Relaxed structures: IrSi

In IrSi, every Ir atom was replaced by Ni, Ru or Pd. Each began in the structure of IrSi, and the atoms and the lattice relaxed within its symmetry.

IrSi (P213), relaxed in vdW-DF-C09 (SIESTA):
{"group": "P2_13", "cell": {"a": 4.751}, "sites": [["Ir", "4a", 0.1674, 0.1674, 0.1674], ["Si", "4a", 0.1606, 0.3394, 0.6606]]}

NiSi (P213), relaxed in vdW-DF-C09 (SIESTA):
{"group": "P2_13", "cell": {"a": 4.488}, "sites": [["Ni", "4a", 0.1493, 0.1493, 0.1493], ["Si", "4a", 0.1543, 0.3457, 0.6543]]}

RuSi (P213), relaxed in vdW-DF-C09 (SIESTA):
{"group": "P2_13", "cell": {"a": 4.719}, "sites": [["Ru", "4a", 0.1317, 0.1317, 0.1317], ["Si", "4a", 0.1616, 0.3384, 0.6616]]}

PdSi (P213), relaxed in vdW-DF-C09 (SIESTA):
{"group": "P2_13", "cell": {"a": 4.86}, "sites": [["Pd", "4a", 0.1578, 0.1578, 0.1578], ["Si", "4a", 0.1564, 0.3436, 0.6564]]}

NiSi (P213), held on the lattice of IrSi, relaxed in PBEsol (VASP):
{"group": "P2_13", "cell": {"a": 4.729}, "sites": [["Ni", "4a", 0.13, 0.13, 0.13], ["Si", "4a", 0.1589, 0.3411, 0.6589]]}

NiSi (P213), held on the lattice of IrSi, relaxed in vdW-DF-C09 (SIESTA):
{"group": "P2_13", "cell": {"a": 4.751}, "sites": [["Ni", "4a", 0.1384, 0.1384, 0.1384], ["Si", "4a", 0.1582, 0.3418, 0.6582]]}
